Relaxed structures: In2Ga2AlAs5

In In2Ga2AlAs5, one In atom in 6 (site 1 of 2) was replaced by Cd, Sn or Hg. All runs used one cell of 30 atoms, in which the atoms and the lattice relaxed.

In2Ga2AlAs5 (Cm), relaxed in PBEsol (VASP):
{"group": "Cm", "cell": {"a": 7.147, "b": 4.13, "c": 17.081, "beta": 98.02}, "sites": [["Al", "2a", 0.2499, 0, 0.7501], ["As", "2a", 0.0983, 0.5, 0.7951], ["As", "2a", 0.2013, 0, 0.6046], ["As", "2a", 0.305, 0.5, 0.4148], ["As", "2a", 0.4006, 0, 0.2012], ["As", "2a", 0.4957, 0.5, 0.9863], ["Ga", "2a", 0.1471, 0.5, 0.9409], ["Ga", "2a", 0.353, 0.5, 0.5596], ["In", "2a", 0.0471, 0, 0.1416], ["In", "2a", 0.4519, 0, 0.3559]]}

Cd substituting for In (site 1 of 2) in In2Ga2AlAs5 (Cm), 1 in 6, relaxed in PBEsol (VASP):
30
Lattice="6.1669 -3.5605 0.0317 -6.1738 -3.5724 -0.0158 -2.1208 1.2244 -16.9099" pbc="T T T"
As -4.173 -2.349 -16.684
As -0.047 -2.343 -16.66
As 4.059 -2.352 -16.644
Ga -4.171 -4.723 -15.904
Ga -0.064 -4.721 -15.893
Ga -2.116 -1.163 -15.904
As -4.174 -4.724 -13.441
As -0.064 -4.721 -13.43
As -2.116 -1.16 -13.441
Al -6.236 -3.535 -12.694
Al -2.122 -3.533 -12.671
Al 1.99 -3.529 -12.662
As -6.231 -3.533 -10.236
As -2.11 -3.54 -10.211
As 1.99 -3.534 -10.204
Ga -4.173 -2.349 -9.449
Ga -0.063 -2.329 -9.425
Ga 4.039 -2.346 -9.409
As -2.039 -5.914 -7
As -4.156 -2.359 -7.018
As -0.018 -2.414 -7
In -2.084 -1.169 -6.064
In 2.024 -1.175 -6.048
Cd -0.028 -4.742 -5.933
As 0.012 -4.765 -3.365
As -2.049 -1.194 -3.432
As 2.063 -1.193 -3.416
In -6.174 -3.571 -2.415
In -2.058 -3.57 -2.414
In 2.052 -3.564 -2.384

Sn substituting for In (site 1 of 2) in In2Ga2AlAs5 (Cm), 1 in 6, relaxed in PBEsol (VASP):
30
Lattice="6.2322 -3.5982 -0.0009 -6.2279 -3.5907 0.0004 -2.0756 1.1984 -16.8575" pbc="T T T"
As -4.145 -2.398 -16.598
As 0.003 -2.396 -16.602
As 4.155 -2.4 -16.602
Ga 0.004 -4.793 -15.877
Ga -2.07 -1.2 -15.869
Ga 2.083 -1.203 -15.869
As 0.001 -4.791 -13.406
As -2.078 -1.196 -13.396
As 2.076 -1.198 -13.396
Al -6.229 -3.588 -12.665
Al -2.073 -3.594 -12.662
Al 2.076 -3.596 -12.666
As -2.069 -3.596 -10.188
As 2.08 -3.594 -10.191
As 0 -0.002 -10.19
Ga -2.063 -5.988 -9.485
Ga -4.155 -2.392 -9.492
Ga 0.005 -2.406 -9.485
As -4.138 -2.402 -7.011
As 0.002 -2.375 -7.007
As 4.136 -2.41 -7.008
In -4.149 -4.788 -5.966
Sn 0.003 -4.793 -6.02
In -2.077 -1.199 -5.966
As -4.151 -4.789 -3.361
As 0.004 -4.793 -3.369
As -2.077 -1.197 -3.361
In -2.08 -3.59 -2.362
In 2.089 -3.59 -2.365
In 0 -0.011 -2.364

Hg substituting for In (site 1 of 2) in In2Ga2AlAs5 (Cm), 1 in 6, relaxed in PBEsol (VASP):
30
Lattice="6.1715 -3.5631 0.0296 -6.1783 -3.575 -0.0148 -2.1181 1.2229 -16.9078" pbc="T T T"
As -4.171 -2.353 -16.679
As -0.043 -2.347 -16.654
As 4.066 -2.356 -16.64
Ga -4.169 -4.729 -15.905
Ga -0.06 -4.727 -15.896
Ga -2.113 -1.167 -15.905
As -4.173 -4.73 -13.442
As -0.06 -4.727 -13.433
As -2.114 -1.164 -13.442
Al -6.236 -3.54 -12.695
Al -2.119 -3.538 -12.673
Al 1.996 -3.534 -12.666
As -6.234 -3.537 -10.235
As -2.109 -3.543 -10.211
As 1.994 -3.538 -10.206
Ga -4.175 -2.351 -9.454
Ga -0.06 -2.334 -9.432
Ga 4.046 -2.348 -9.417
As -2.046 -5.922 -7.004
As -4.155 -2.362 -7.02
As -0.018 -2.409 -7.004
In -2.086 -1.171 -6.051
In 2.025 -1.175 -6.036
Hg -0.029 -4.745 -5.924
As 0.015 -4.77 -3.364
As -2.05 -1.195 -3.427
As 2.065 -1.194 -3.412
In -2.058 -3.573 -2.412
In 2.058 -3.566 -2.38
In 0.001 -0.003 -2.395
